Relaxed structures from a DFT study of interstitial Na in GeSe2 (I-42d)

They can include metastable forms and reference structures, such as a clean host or a free molecule. Learned potentials proposed many of the starting structures, and made any amorphous part.

A periodic cell (Ge16NaSe32, charge +1), relaxed in r2SCAN+rVV10:
49
Lattice="-11.5864 0 0 0 -11.5864 0 -5.7932 -5.7932 9.6418" pbc="T T T"
Se -1.278 -7.531 0.889
Se -4.534 -4.085 0.884
Se -4.4 -10.106 1.107
Se -10.096 -10.293 1.203
Se -7.305 -7.198 1.156
Se -10.102 -4.425 1.21
Se -1.409 -1.515 1.152
Se -7.304 -1.325 1.174
Ge -5.915 -8.748 2.3
Na -2.891 -5.792 2.259
Ge -11.517 -8.814 2.376
Ge -11.481 -2.863 2.357
Ge -5.889 -2.8 2.358
Se -10.019 -13.021 3.545
Se -4.298 -13.032 3.487
Se -13.109 -10.175 3.498
Se -7.369 -10.175 3.501
Se -10.185 -7.29 3.585
Se -7.214 -4.321 3.575
Se -4.605 -7.371 3.737
Se -12.788 -4.244 3.797
Ge -8.65 -14.479 4.816
Ge -8.712 -8.711 4.792
Ge -2.938 -8.75 4.755
Ge -2.91 -2.872 4.772
Se -13.046 -13.02 5.946
Se -4.388 -10.191 5.931
Se -13.087 -7.252 5.891
Se -4.353 -4.373 5.902
Se -7.21 -13.042 6.036
Se -10.141 -10.149 6.02
Se -7.267 -7.253 5.966
Se -10.107 -4.333 5.994
Ge -14.499 -11.584 7.125
Ge -14.513 -5.817 7.143
Ge -8.682 -11.596 7.197
Ge -8.697 -5.816 7.18
Se -13.059 -15.935 8.297
Se -15.878 -13.046 8.348
Se -13.075 -10.125 8.308
Se -15.946 -7.284 8.325
Se -7.247 -15.992 8.401
Se -10.137 -13.009 8.439
Se -10.176 -7.233 8.361
Se -7.257 -10.174 8.469
Ge -11.681 -11.577 9.529
Ge -11.623 -5.774 9.536
Ge -17.303 -11.608 9.555
Ge -5.779 -5.849 9.571

A periodic cell (Ge16NaSe32, charge -1), relaxed in r2SCAN+rVV10:
49
Lattice="-11.5864 0 0 0 -11.5864 0 -5.7932 -5.7932 9.6418" pbc="T T T"
Se -4.437 -10.112 0.95
Se -1.311 -1.484 0.977
Se -1.396 -7.464 1.136
Se -7.176 -7.195 1.061
Se -10.186 -4.416 1.109
Se -4.415 -4.139 1.13
Se -7.263 -1.407 1.216
Se -10.136 -10.167 1.26
Ge -5.92 -8.818 2.24
Ge -11.438 -2.778 2.282
Ge -11.57 -8.769 2.745
Ge -5.836 -2.805 2.675
Na -2.88 -5.781 2.8
Se -4.003 -12.687 3.4
Se -13.426 -10.515 3.426
Se -9.836 -6.993 3.446
Se -7.512 -4.56 3.442
Se -9.978 -12.997 3.521
Se -7.378 -10.162 3.506
Se -4.645 -7.566 3.786
Se -12.717 -4.015 3.837
Ge -8.639 -8.539 4.735
Ge -8.702 -3.022 4.746
Ge -14.414 -14.176 4.777
Ge -3.007 -9.013 4.769
Se -13.119 -7.33 5.656
Se -4.277 -4.296 5.671
Se -7.225 -13.089 5.872
Se -10.091 -10.086 5.869
Se -7.192 -7.284 6.138
Se -10.134 -4.285 6.143
Se -13.005 -12.999 6.245
Se -4.424 -10.178 6.24
Ge -14.485 -5.811 6.95
Ge -8.667 -11.591 7.051
Ge -8.676 -5.806 7.221
Ge -14.494 -11.569 7.379
Se -13.037 -16.013 8.197
Se -15.923 -7.181 8.21
Se -10.119 -12.984 8.297
Se -7.261 -15.922 8.42
Se -7.267 -10.198 8.369
Se -10.161 -7.269 8.359
Se -15.911 -13.071 8.527
Se -13.043 -10.071 8.502
Ge -17.264 -17.284 9.541
Ge -11.68 -5.88 9.52
Ge -5.894 -11.671 9.626
Ge -11.487 -11.505 9.576

A periodic cell (Ge16NaSe32, charge -3), relaxed in r2SCAN+rVV10:
49
Lattice="-11.5864 0 0 0 -11.5864 0 -5.7932 -5.7932 9.6418" pbc="T T T"
Ge -5.86 -5.983 0.021
Ge -6.014 -0.093 0.079
Na -2.888 -2.955 0.651
Se -10.033 -9.932 0.991
Se -1.35 -7.087 1.036
Se -4.501 -10.2 1.17
Se -7.386 -7.385 1.22
Se -9.979 -4.354 1.3
Se -7.361 -1.557 1.256
Se -1.033 -1.109 1.382
Se -4.721 -4.657 1.562
Ge -11.573 -8.62 2.298
Ge -5.907 -8.758 2.436
Ge -11.362 -2.841 2.45
Ge -5.981 -2.91 2.976
Se -3.901 -12.68 3.269
Se -13.119 -10.15 3.334
Se -13.038 -4.177 3.455
Se -4.411 -7.302 3.584
Se -10.082 -7.244 3.574
Se -7.706 -4.768 3.563
Se -7.244 -10.195 3.755
Se -10.067 -13.107 3.854
Ge -2.839 -14.187 4.653
Ge -2.824 -8.689 4.669
Ge -8.816 -8.795 4.885
Ge -8.682 -3.163 4.896
Se -12.977 -7.146 5.767
Se -4.263 -4.188 5.809
Se -7.171 -13.296 5.889
Se -4.183 -10.052 6.01
Se -12.936 -13.048 6.104
Se -10.12 -10.292 6.086
Se -7.367 -7.297 6.069
Se -10.239 -4.376 6.242
Ge -14.453 -5.729 7.008
Ge -14.381 -11.545 7.213
Ge -8.776 -5.865 7.307
Ge -8.525 -11.753 7.49
Se -15.986 -7.231 8.084
Se -6.836 -9.642 8.321
Se -13.049 -15.951 8.367
Se -10.455 -13.267 8.355
Se -15.968 -12.864 8.364
Se -7.303 -15.973 8.466
Se -10.303 -7.288 8.459
Se -13.031 -10.169 8.553
Ge -17.157 -5.695 9.445
Ge -17.318 -11.269 9.547

A periodic cell (Ge16NaSe32, charge -2, atomic moments summing to 0.7 μB), relaxed in r2SCAN+rVV10:
49
Lattice="-11.5864 0 0 0 -11.5864 0 -5.7932 -5.7932 9.6418" pbc="T T T"
Ge -5.913 -11.574 0.315
Ge -11.439 -5.76 0.404
Na -2.852 -2.935 0.604
Se -9.6 -3.915 0.944
Se -7.663 -1.82 0.935
Se -1.604 -7.529 1.037
Se -4.203 -9.867 1.053
Se -10.07 -9.993 1.154
Se -7.315 -7.372 1.158
Se -4.739 -4.626 1.496
Se -1.036 -1.164 1.484
Ge -11.691 -8.722 2.37
Ge -5.707 -8.658 2.374
Ge -11.132 -2.853 2.363
Ge -6.178 -2.902 2.409
Se -12.726 -4.38 3.101
Se -4.605 -12.988 3.307
Se -7.184 -10.152 3.53
Se -10.185 -7.266 3.551
Se -4.403 -7.231 3.743
Se -12.985 -10.161 3.754
Se -10.058 -12.982 3.884
Se -7.296 -4.365 3.889
Ge -2.985 -2.988 4.471
Ge -8.678 -8.708 4.707
Ge -14.467 -8.68 4.842
Ge -8.699 -14.48 5.064
Se -13.149 -13.082 5.764
Se -7.29 -7.25 5.949
Se -10.069 -10.124 6.008
Se -13.051 -7.149 5.972
Se -4.404 -4.317 5.994
Se -4.32 -10.109 6.051
Se -7.202 -13.066 6.228
Se -10.198 -4.345 6.195
Ge -14.532 -11.738 7.122
Ge -14.484 -5.671 7.162
Ge -8.608 -11.488 7.302
Ge -8.762 -5.9 7.269
Se -12.968 -10.276 8.196
Se -15.973 -7.161 8.278
Se -7.312 -15.985 8.406
Se -10.065 -12.986 8.433
Se -13.047 -15.941 8.463
Se -15.912 -13.01 8.487
Se -7.042 -10.173 8.452
Se -10.291 -7.208 8.481
Ge -17.246 -17.241 9.555
Ge -11.721 -11.717 9.561

A periodic cell (Ge16NaSe32, atomic moments summing to 0.6 μB), relaxed in r2SCAN+rVV10:
49
Lattice="-11.5864 0 0 0 -11.5864 0 -5.7932 -5.7932 9.6418" pbc="T T T"
Ge -5.892 -11.554 0.059
Ge -11.465 -5.835 0.212
Na -2.893 -2.917 0.287
Se -9.903 -4.049 1.1
Se -7.377 -1.575 1.116
Se -4.339 -10.108 1.182
Se -10.108 -10.028 1.171
Se -7.298 -7.37 1.184
Se -1.571 -7.407 1.168
Se -1.193 -1.157 1.405
Se -4.601 -4.637 1.458
Ge -11.659 -8.705 2.412
Ge -5.79 -8.722 2.434
Ge -5.964 -2.922 2.441
Ge -11.361 -2.802 2.414
Se -4.352 -13.059 3.432
Se -12.977 -4.269 3.395
Se -7.246 -10.167 3.632
Se -10.163 -7.262 3.59
Se -12.993 -10.169 3.714
Se -4.39 -7.282 3.68
Se -10.086 -12.942 3.769
Se -7.293 -4.35 3.751
Ge -2.863 -2.884 4.672
Ge -14.475 -8.711 4.822
Ge -8.711 -8.703 4.794
Ge -8.707 -14.456 4.919
Se -13.027 -13.051 5.902
Se -4.296 -4.311 5.888
Se -4.314 -10.153 6.031
Se -7.27 -7.264 6.012
Se -13.051 -7.202 5.973
Se -7.231 -13.066 6.119
Se -10.112 -10.136 6.069
Se -10.174 -4.328 6.067
Ge -14.494 -11.669 7.183
Ge -8.716 -5.805 7.197
Ge -14.467 -5.731 7.155
Ge -8.648 -11.561 7.274
Se -13 -10.223 8.348
Se -7.018 -10.225 8.347
Se -15.955 -7.173 8.311
Se -10.321 -7.17 8.303
Se -13.099 -15.889 8.439
Se -7.286 -15.925 8.395
Se -10.088 -13.047 8.444
Se -15.858 -13.065 8.463
Ge -17.276 -17.25 9.546
Ge -11.688 -11.724 9.592

A periodic cell (Ge16NaSe32, charge -3), relaxed in r2SCAN+rVV10:
49
Lattice="-11.5864 0 0 0 -11.5864 0 -5.7932 -5.7932 9.6418" pbc="T T T"
Ge -11.394 -11.51 0.09
Ge -5.919 -0.13 0.16
Se -7.285 -7.333 0.775
Se -1.002 -7.551 0.996
Se -10.035 -4.291 1.032
Se -4.907 -4.08 1.073
Se -4.483 -10.09 1.15
Se -1.269 -1.385 1.258
Se -9.986 -10.266 1.463
Na -2.904 -5.753 1.454
Se -7.387 -1.271 1.566
Ge -5.947 -8.606 2.252
Ge -11.47 -2.952 2.353
Ge -11.383 -8.724 2.824
Ge -6.125 -2.831 3.094
Se -7.646 -4.971 3.349
Se -4.071 -12.979 3.365
Se -13.338 -10.251 3.35
Se -9.68 -6.772 3.389
Se -4.489 -7.18 3.511
Se -12.933 -4.397 3.587
Se -7.324 -9.885 3.676
Se -10.023 -13.363 3.773
Ge -3.012 -8.747 4.605
Ge -2.83 -2.855 4.691
Ge -8.688 -3.474 4.842
Ge -8.702 -8.309 4.877
Se -7.011 -13.688 5.588
Se -13.107 -7.299 5.787
Se -4.451 -10.095 5.913
Se -4.281 -4.295 5.941
Se -12.964 -13.055 5.957
Se -10.266 -9.644 5.973
Se -7.181 -7.231 6.337
Se -10.186 -4.478 6.358
Ge -8.465 -11.271 6.832
Ge -14.511 -11.57 6.98
Ge -14.463 -5.838 7.089
Ge -8.683 -5.863 7.537
Se -16.012 -12.954 8.159
Se -9.995 -12.768 8.167
Se -13.139 -10.135 8.22
Se -15.901 -7.22 8.335
Se -13.005 -16.087 8.36
Se -7.229 -15.929 8.653
Se -7.374 -10.023 8.832
Se -10.084 -7.332 8.784
Ge -11.595 -11.539 9.381
Ge -5.748 -11.514 9.529

A periodic cell (Ge16NaSe32, charge +1), relaxed in r2SCAN+rVV10:
49
Lattice="-11.5864 0 0 0 -11.5864 0 -5.7932 -5.7932 9.6418" pbc="T T T"
Ge -5.818 -11.553 0.031
Ge -11.555 -5.789 0.044
Ge -11.58 -0.023 0.019
Ge -5.86 -5.759 0.058
Se -1.347 -7.471 1.044
Se -4.481 -4.093 1.075
Se -4.395 -10.09 1.248
Se -10.117 -10.229 1.274
Se -7.287 -7.186 1.314
Se -10.138 -4.395 1.329
Se -1.42 -1.464 1.254
Se -7.279 -1.342 1.288
Ge -11.559 -8.793 2.475
Ge -5.918 -8.753 2.458
Ge -11.496 -2.81 2.464
Ge -5.856 -2.781 2.507
Na -2.894 -5.784 2.553
Se -13.1 -10.182 3.636
Se -7.377 -10.181 3.647
Se -10.035 -12.971 3.652
Se -4.305 -12.982 3.654
Se -10.194 -7.281 3.667
Se -7.215 -4.288 3.708
Se -4.61 -7.396 3.913
Se -12.782 -4.168 3.937
Ge -14.484 -14.395 4.933
Ge -8.674 -14.444 4.919
Ge -14.51 -8.762 4.91
Ge -8.743 -8.701 4.899
Se -13.071 -7.234 6.006
Se -4.334 -4.348 6.022
Se -13.03 -12.987 6.138
Se -4.368 -10.181 6.115
Se -10.167 -10.133 6.137
Se -7.295 -7.245 6.073
Se -10.12 -4.304 6.109
Se -7.244 -13.014 6.155
Ge -14.482 -11.56 7.328
Ge -8.708 -11.567 7.325
Ge -14.497 -5.799 7.262
Ge -8.713 -5.796 7.285
Se -13.052 -15.926 8.44
Se -15.942 -7.259 8.439
Se -7.245 -15.968 8.474
Se -15.88 -13.024 8.528
Se -13.067 -10.087 8.513
Se -10.179 -7.216 8.483
Se -10.148 -12.993 8.57
Se -7.26 -10.137 8.557

A periodic cell (Ge16NaSe32, charge +1), relaxed in HSE06:
49
Lattice="-11.5864 0 0 0 -11.5864 0 -5.7932 -5.7932 9.6418" pbc="T T T"
Se -1.28 -7.516 0.898
Se -4.535 -4.102 0.888
Se -4.412 -10.108 1.109
Se -1.401 -1.515 1.148
Se -10.111 -10.28 1.188
Se -7.289 -7.199 1.161
Se -10.118 -4.431 1.211
Se -7.292 -1.346 1.164
Ge -5.907 -8.742 2.307
Na -2.889 -5.788 2.265
Ge -11.529 -8.813 2.368
Ge -11.49 -2.871 2.351
Ge -5.876 -2.804 2.353
Se -10.036 -13.034 3.539
Se -4.294 -13.046 3.488
Se -13.108 -10.161 3.502
Se -7.353 -10.153 3.517
Se -10.182 -7.307 3.572
Se -7.21 -4.3 3.578
Se -4.587 -7.378 3.736
Se -12.802 -4.23 3.792
Ge -2.905 -14.453 4.78
Ge -2.938 -8.753 4.764
Ge -8.719 -8.711 4.793
Ge -8.661 -2.889 4.807
Se -13.05 -13.015 5.95
Se -4.377 -10.196 5.936
Se -13.095 -7.255 5.89
Se -4.341 -4.374 5.894
Se -7.235 -13.045 6.033
Se -10.132 -10.154 6.018
Se -7.28 -7.266 5.975
Se -10.096 -4.335 5.99
Ge -14.496 -11.585 7.131
Ge -14.508 -5.812 7.134
Ge -8.688 -11.596 7.201
Ge -8.697 -5.815 7.177
Se -13.057 -15.953 8.303
Se -13.075 -10.136 8.314
Se -15.939 -7.256 8.329
Se -7.239 -16.001 8.386
Se -15.881 -13.03 8.354
Se -10.135 -13.003 8.446
Se -10.176 -7.217 8.363
Se -7.252 -10.184 8.456
Ge -11.677 -11.58 9.528
Ge -11.623 -5.777 9.543
Ge -17.313 -11.609 9.555
Ge -5.785 -5.846 9.57

A periodic cell (Ge16NaSe32, net moment 1 μB), relaxed in HSE06:
49
Lattice="-11.5864 0 0 0 -11.5864 0 -5.7932 -5.7932 9.6418" pbc="T T T"
Ge -5.882 -11.555 0.03
Ge -11.461 -5.84 0.247
Na -2.872 -2.925 0.256
Se -1.583 -7.462 1.147
Se -9.921 -3.977 1.058
Se -7.314 -1.539 1.107
Se -4.376 -10.145 1.183
Se -10.118 -10.025 1.181
Se -7.299 -7.383 1.169
Se -1.203 -1.133 1.434
Se -4.595 -4.644 1.476
Ge -11.672 -8.712 2.407
Ge -5.818 -8.734 2.424
Ge -5.917 -2.908 2.435
Ge -11.372 -2.79 2.403
Se -4.312 -13.079 3.439
Se -12.969 -4.263 3.383
Se -7.264 -10.147 3.643
Se -10.179 -7.283 3.593
Se -12.994 -10.163 3.722
Se -4.396 -7.32 3.658
Se -7.279 -4.304 3.731
Se -10.105 -12.957 3.781
Ge -2.838 -2.896 4.676
Ge -14.483 -8.723 4.826
Ge -8.724 -8.695 4.807
Ge -8.707 -14.446 4.917
Se -13.039 -13.034 5.901
Se -4.284 -4.325 5.868
Se -13.069 -7.216 5.974
Se -7.28 -7.247 6.002
Se -7.246 -13.082 6.138
Se -10.104 -10.132 6.088
Se -4.318 -10.131 6.056
Se -10.16 -4.327 6.053
Ge -14.481 -5.748 7.142
Ge -14.506 -11.665 7.186
Ge -8.707 -5.788 7.183
Ge -8.633 -11.555 7.278
Se -6.99 -10.25 8.329
Se -15.961 -7.159 8.319
Se -10.326 -7.145 8.278
Se -13.11 -15.926 8.447
Se -7.295 -15.947 8.418
Se -13.01 -10.244 8.363
Se -15.85 -13.052 8.471
Se -10.073 -13.015 8.467
Ge -17.278 -17.249 9.571
Ge -11.686 -11.722 9.609

A periodic cell (Ge16NaSe32, charge -1), relaxed in HSE06:
49
Lattice="-11.5864 0 0 0 -11.5864 0 -5.7932 -5.7932 9.6418" pbc="T T T"
Se -4.45 -10.125 0.976
Se -1.308 -1.477 0.995
Se -1.369 -7.463 1.137
Se -7.179 -7.197 1.075
Se -10.19 -4.415 1.125
Se -4.435 -4.145 1.128
Se -7.241 -1.413 1.224
Se -10.159 -10.165 1.274
Ge -5.925 -8.813 2.252
Ge -11.434 -2.777 2.287
Ge -5.825 -2.804 2.676
Ge -11.581 -8.777 2.765
Na -2.875 -5.784 2.779
Se -3.983 -12.701 3.383
Se -13.467 -10.517 3.402
Se -9.818 -7.011 3.424
Se -7.513 -4.528 3.433
Se -9.974 -12.998 3.514
Se -7.382 -10.152 3.508
Se -4.655 -7.558 3.791
Se -12.707 -4.012 3.844
Ge -8.641 -8.544 4.733
Ge -8.713 -3.01 4.742
Ge -14.398 -14.182 4.771
Ge -3.023 -9.01 4.753
Se -13.135 -7.338 5.634
Se -4.248 -4.3 5.659
Se -7.242 -13.091 5.866
Se -10.081 -10.085 5.871
Se -7.211 -7.288 6.138
Se -10.124 -4.285 6.137
Se -13.016 -13.008 6.256
Se -4.412 -10.163 6.251
Ge -14.477 -5.819 6.937
Ge -8.667 -11.591 7.048
Ge -8.676 -5.801 7.223
Ge -14.494 -11.566 7.376
Se -13.018 -16.036 8.184
Se -15.946 -7.151 8.195
Se -10.129 -12.962 8.296
Se -7.264 -15.929 8.422
Se -7.253 -10.219 8.362
Se -10.142 -7.26 8.371
Se -15.896 -13.055 8.536
Se -13.048 -10.086 8.506
Ge -11.668 -5.881 9.523
Ge -17.278 -17.285 9.553
Ge -5.876 -11.669 9.632
Ge -11.505 -11.512 9.585

A periodic cell (Ge16NaSe32, charge -2, net moment 1 μB), relaxed in HSE06:
49
Lattice="-11.5864 0 0 0 -11.5864 0 -5.7932 -5.7932 9.6418" pbc="T T T"
Ge -5.92 -11.591 0.317
Ge -11.434 -5.736 0.416
Na -2.85 -2.934 0.581
Se -9.562 -3.876 0.934
Se -7.672 -1.845 0.931
Se -1.592 -7.52 1.034
Se -10.085 -9.981 1.146
Se -4.223 -9.886 1.052
Se -7.301 -7.385 1.144
Se -4.745 -4.626 1.506
Se -1.021 -1.169 1.496
Ge -11.697 -8.72 2.365
Ge -5.707 -8.657 2.369
Ge -6.184 -2.918 2.402
Ge -11.113 -2.849 2.352
Se -12.724 -4.362 3.073
Se -4.606 -13.013 3.278
Se -7.188 -10.126 3.529
Se -10.196 -7.285 3.555
Se -12.994 -10.146 3.744
Se -4.401 -7.24 3.734
Se -10.063 -12.994 3.892
Se -7.304 -4.351 3.894
Ge -2.989 -2.996 4.456
Ge -8.684 -8.704 4.714
Ge -14.475 -8.679 4.845
Ge -8.704 -14.479 5.073
Se -13.177 -13.061 5.738
Se -7.3 -7.242 5.946
Se -10.054 -10.141 6.006
Se -13.057 -7.168 5.985
Se -4.388 -4.328 5.995
Se -4.322 -10.093 6.066
Se -7.206 -13.084 6.243
Se -10.191 -4.342 6.203
Ge -14.542 -11.731 7.121
Ge -14.481 -5.682 7.167
Ge -8.596 -11.493 7.301
Ge -8.756 -5.893 7.267
Se -12.979 -10.293 8.21
Se -15.965 -7.147 8.297
Se -7.313 -16 8.422
Se -7.036 -10.179 8.44
Se -13.049 -15.959 8.471
Se -15.914 -12.989 8.501
Se -10.048 -12.965 8.456
Se -10.29 -7.193 8.473
Ge -17.25 -17.242 9.567
Ge -11.715 -11.715 9.567

A periodic cell (Ge16NaSe32, charge -3), relaxed in HSE06:
49
Lattice="-11.5864 0 0 0 -11.5864 0 -5.7932 -5.7932 9.6418" pbc="T T T"
Ge -5.876 -5.988 0.024
Ge -6.005 -0.099 0.087
Na -2.89 -2.974 0.642
Se -10.053 -9.932 0.993
Se -1.344 -7.062 1.046
Se -4.52 -10.208 1.199
Se -7.385 -7.382 1.236
Se -7.341 -1.575 1.246
Se -9.983 -4.354 1.315
Se -1.038 -1.106 1.399
Se -4.747 -4.664 1.575
Ge -11.569 -8.595 2.277
Ge -5.91 -8.75 2.447
Ge -11.363 -2.84 2.451
Ge -5.992 -2.931 2.991
Se -3.86 -12.7 3.239
Se -13.111 -10.099 3.315
Se -7.723 -4.775 3.542
Se -13.022 -4.182 3.45
Se -10.076 -7.272 3.571
Se -4.405 -7.29 3.567
Se -7.245 -10.18 3.76
Se -10.059 -13.125 3.854
Ge -2.815 -14.197 4.629
Ge -2.839 -8.673 4.662
Ge -8.818 -8.807 4.897
Ge -8.685 -3.179 4.887
Se -13.006 -7.141 5.782
Se -4.245 -4.173 5.797
Se -7.199 -13.314 5.897
Se -4.171 -10.062 5.994
Se -12.943 -13.062 6.108
Se -10.1 -10.312 6.098
Se -7.39 -7.318 6.095
Se -10.227 -4.361 6.26
Ge -14.456 -5.701 7.002
Ge -14.375 -11.549 7.205
Ge -8.774 -5.855 7.311
Ge -8.522 -11.778 7.502
Se -15.986 -7.18 8.077
Se -10.481 -13.247 8.336
Se -6.806 -9.645 8.325
Se -13.032 -15.966 8.363
Se -15.965 -12.849 8.352
Se -7.296 -15.97 8.454
Se -10.3 -7.266 8.453
Se -13.042 -10.186 8.56
Ge -17.3 -11.268 9.547
Ge -17.182 -5.69 9.454

A periodic cell (Ge16NaSe32, net moment 1 μB), relaxed in HSE06:
49
Lattice="-11.5864 0 0 0 -11.5864 0 -5.7932 -5.7932 9.6418" pbc="T T T"
Ge -11.533 -5.8 0.187
Se -1.492 -7.769 0.851
Se -4.529 -4.128 0.931
Se -4.393 -10.101 1.085
Se -9.919 -4.068 1.072
Se -7.302 -1.392 1.139
Se -10.151 -10.291 1.171
Se -7.273 -7.202 1.179
Se -1.38 -1.472 1.163
Na -2.817 -5.838 2.235
Ge -11.66 -8.879 2.323
Ge -5.886 -8.75 2.309
Ge -11.382 -2.784 2.325
Ge -5.879 -2.81 2.371
Se -4.274 -13.037 3.457
Se -7.354 -10.171 3.479
Se -10.242 -7.35 3.458
Se -7.204 -4.27 3.645
Se -10.073 -12.941 3.672
Se -13.066 -10.252 3.652
Se -4.547 -7.409 3.74
Se -12.751 -4.194 3.703
Ge -8.769 -8.723 4.711
Ge -2.859 -2.864 4.729
Ge -8.67 -14.428 4.843
Ge -2.93 -8.803 4.803
Se -4.301 -4.364 5.84
Se -13.086 -7.254 5.878
Se -7.327 -7.268 5.871
Se -13.064 -13.021 5.966
Se -10.132 -10.161 5.995
Se -4.388 -10.196 6.006
Se -10.113 -4.328 5.981
Se -7.232 -13.042 6.094
Ge -14.496 -5.802 7.109
Ge -8.717 -5.842 7.128
Ge -14.554 -11.65 7.197
Ge -8.65 -11.531 7.239
Se -13.057 -15.96 8.315
Se -7.226 -16.037 8.288
Se -13.086 -10.172 8.309
Se -15.934 -7.256 8.273
Se -15.941 -13.023 8.447
Se -10.139 -12.974 8.414
Se -10.17 -7.23 8.366
Se -7.239 -10.168 8.502
Ge -11.673 -11.582 9.536
Ge -5.786 -5.855 9.527
Ge -11.622 -5.791 9.554

A periodic cell (Ge16NaSe32, charge -3), relaxed in HSE06:
49
Lattice="-11.5864 0 0 0 -11.5864 0 -5.7932 -5.7932 9.6418" pbc="T T T"
Ge -11.409 -11.52 0.099
Ge -5.91 -0.122 0.166
Se -7.255 -7.326 0.802
Se -0.997 -7.561 0.996
Se -10.06 -4.311 1.067
Se -4.902 -4.069 1.059
Se -4.485 -10.096 1.163
Se -1.278 -1.397 1.255
Se -10.007 -10.283 1.477
Na -2.895 -5.739 1.474
Se -7.371 -1.257 1.573
Ge -5.934 -8.609 2.27
Ge -11.486 -2.954 2.362
Ge -11.374 -8.719 2.826
Ge -6.13 -2.851 3.077
Se -4.076 -13.003 3.342
Se -13.339 -10.235 3.323
Se -7.665 -4.995 3.335
Se -9.661 -6.752 3.383
Se -4.487 -7.2 3.533
Se -12.932 -4.379 3.614
Se -7.325 -9.874 3.686
Se -10.015 -13.379 3.754
Ge -3.007 -8.752 4.603
Ge -2.834 -2.846 4.694
Ge -8.681 -3.481 4.817
Ge -8.703 -8.303 4.867
Se -7.013 -13.687 5.555
Se -13.117 -7.299 5.78
Se -4.437 -10.106 5.898
Se -4.273 -4.286 5.941
Se -12.987 -13.05 5.964
Se -10.252 -9.629 5.98
Se -7.191 -7.221 6.324
Se -10.163 -4.477 6.349
Ge -8.476 -11.271 6.84
Ge -14.519 -11.569 6.988
Ge -14.46 -5.832 7.084
Ge -8.678 -5.86 7.528
Se -16.018 -12.939 8.167
Se -10.016 -12.752 8.162
Se -13.144 -10.152 8.231
Se -12.978 -16.099 8.344
Se -15.924 -7.191 8.322
Se -7.229 -15.945 8.655
Se -7.368 -10.037 8.833
Se -10.078 -7.31 8.779
Ge -11.594 -11.533 9.388
Ge -5.751 -11.522 9.541

A periodic cell (Ge16NaSe32, charge +1), relaxed in DD-RSH-CAM:
49
Lattice="-11.5864 0 0 0 -11.5864 0 -5.7932 -5.7932 9.6418" pbc="T T T"
Se -1.28 -7.507 0.905
Se -4.537 -4.11 0.896
Se -4.422 -10.107 1.111
Se -1.392 -1.514 1.146
Se -10.123 -10.278 1.19
Se -7.279 -7.196 1.159
Se -10.129 -4.432 1.21
Se -7.28 -1.349 1.162
Ge -5.907 -8.738 2.311
Na -2.89 -5.789 2.267
Ge -11.533 -8.809 2.37
Ge -11.492 -2.873 2.355
Ge -5.871 -2.805 2.357
Se -10.04 -13.037 3.541
Se -4.292 -13.046 3.488
Se -13.109 -10.161 3.501
Se -7.35 -10.152 3.517
Se -10.183 -7.309 3.571
Se -7.207 -4.3 3.577
Se -4.581 -7.377 3.733
Se -12.808 -4.232 3.787
Ge -2.904 -14.454 4.776
Ge -2.937 -8.753 4.76
Ge -8.718 -8.71 4.788
Ge -8.661 -2.891 4.801
Se -4.37 -10.195 5.934
Se -13.104 -7.255 5.893
Se -4.332 -4.373 5.893
Se -13.059 -13.015 5.95
Se -7.247 -13.045 6.034
Se -10.123 -10.154 6.017
Se -7.29 -7.266 5.976
Se -10.089 -4.335 5.987
Ge -14.496 -11.584 7.134
Ge -14.508 -5.811 7.138
Ge -8.689 -11.595 7.207
Ge -8.697 -5.814 7.181
Se -13.056 -15.953 8.305
Se -13.075 -10.137 8.315
Se -15.937 -7.256 8.327
Se -7.238 -16.003 8.388
Se -15.88 -13.03 8.353
Se -10.134 -13.003 8.446
Se -10.174 -7.216 8.363
Se -7.25 -10.185 8.456
Ge -11.675 -11.578 9.523
Ge -11.622 -5.777 9.539
Ge -17.314 -11.612 9.55
Ge -5.783 -5.847 9.566

A periodic cell (Ge16NaSe32, net moment 1 μB), relaxed in DD-RSH-CAM:
49
Lattice="-11.5864 0 0 0 -11.5864 0 -5.7932 -5.7932 9.6418" pbc="T T T"
Ge -5.881 -11.557 0.017
Na -2.869 -2.927 0.245
Ge -11.463 -5.838 0.254
Se -1.576 -7.469 1.148
Se -9.925 -3.974 1.053
Se -7.303 -1.534 1.111
Se -4.391 -10.148 1.187
Se -10.121 -10.03 1.178
Se -7.291 -7.384 1.17
Se -1.205 -1.141 1.428
Se -4.594 -4.635 1.468
Ge -11.672 -8.72 2.409
Ge -5.82 -8.734 2.432
Ge -5.915 -2.907 2.438
Ge -11.369 -2.788 2.402
Se -4.311 -13.079 3.443
Se -12.963 -4.256 3.39
Se -7.267 -10.156 3.638
Se -10.186 -7.282 3.589
Se -12.997 -10.161 3.731
Se -4.392 -7.321 3.659
Se -7.282 -4.298 3.73
Se -10.105 -12.955 3.781
Ge -2.838 -2.896 4.68
Ge -14.484 -8.722 4.831
Ge -8.727 -8.698 4.793
Ge -8.706 -14.441 4.916
Se -13.044 -13.037 5.908
Se -4.28 -4.323 5.873
Se -7.3 -7.251 6.001
Se -13.066 -7.215 5.971
Se -10.152 -4.331 6.048
Se -7.24 -13.08 6.132
Se -10.09 -10.132 6.091
Se -4.314 -10.138 6.056
Ge -14.479 -5.751 7.14
Ge -14.508 -11.667 7.193
Ge -8.705 -5.784 7.19
Ge -8.63 -11.562 7.277
Se -6.992 -10.257 8.333
Se -10.322 -7.151 8.274
Se -15.964 -7.149 8.321
Se -13.109 -15.925 8.438
Se -7.293 -15.936 8.416
Se -13.008 -10.244 8.362
Se -15.856 -13.046 8.478
Se -10.076 -13.012 8.471
Ge -17.287 -17.248 9.57
Ge -11.687 -11.72 9.609
